Na3Ba3AsSb2 (P-62m)

The starting structure is a calculated one from the Open Quantum Materials Database.

Method
We optimised the atoms and lattice with plane-wave HSE06 in VASP, keeping the symmetry. We then ran revTPSS (VASP) on the result. For comparison we relaxed it with r2SCAN (VASP) and the machine-learned potential PET-OMat-S.

Computing times, on virtual CPUs of a shared AMD EPYC server
Method | k-points | One run
HSE06 (VASP) | 2×2×3 | 8.3 min on 2 CPUs
r2SCAN (VASP) | 4×4×6 | 4.6 min on 2 CPUs
revTPSS (VASP) | 4×4×6 | 9.1 min on 1 CPU
PET-OMat-S | n/a | under 1 s on 1 CPU
One run is the wall time to compute the 9-atom cell from scratch, at fixed geometry with those k-points, plus any analysis of its bands, orbitals and charges, which differs between methods. Semilocal runs correct the energies, forces and stresses of HSE06 (VASP) for a coarse k-mesh, and a single run's time leaves them out.

Spin-orbit coupling is left out of the properties listed below, though the crystal holds Sb. The HSE06 k-mesh is coarse, which can put its gap about 0.05 eV off.

Structure
The crystal is hexagonal, P-62m (No. 189), with a = 8.410 Å, c = 4.977 Å. Its sites are Na 3f (0, 0.2352, 0); As 1b (0, 0, 1/2); Sb 2c (1/3, 2/3, 0); Ba 3g (0, 0.5989, 1/2).

Properties
Property | Method and value
Band gap (eV) | HSE06 gives 1.26, r2SCAN gives 1.08, revTPSS gives 0.74
Formation energy (eV/atom) | HSE06 gives −0.990, r2SCAN gives −1.059, PET-OMat-S gives −0.843
Volume per atom (Å³) | HSE06 gives 33.87, r2SCAN gives 33.97, PET-OMat-S gives 34.65
Bulk modulus (GPa) | PET-OMat-S gives 27
Harmonic-mean electron mass (m_e) | r2SCAN gives 0.274, revTPSS gives 0.215
Harmonic-mean hole mass (m_e) | r2SCAN gives 0.31, revTPSS gives 0.26
Shear modulus (GPa) | PET-OMat-S gives 17
Debye temperature from elasticity (K) | PET-OMat-S gives 204
Highest TO phonon at Γ (cm⁻¹) | PET-OMat-S gives 166

In HSE06 the gap is direct; the valence edge is mainly Sb p.

Stability
At 0 K, PBEsol in the program Quantum ESPRESSO finds no imaginary vibration at the zone centre.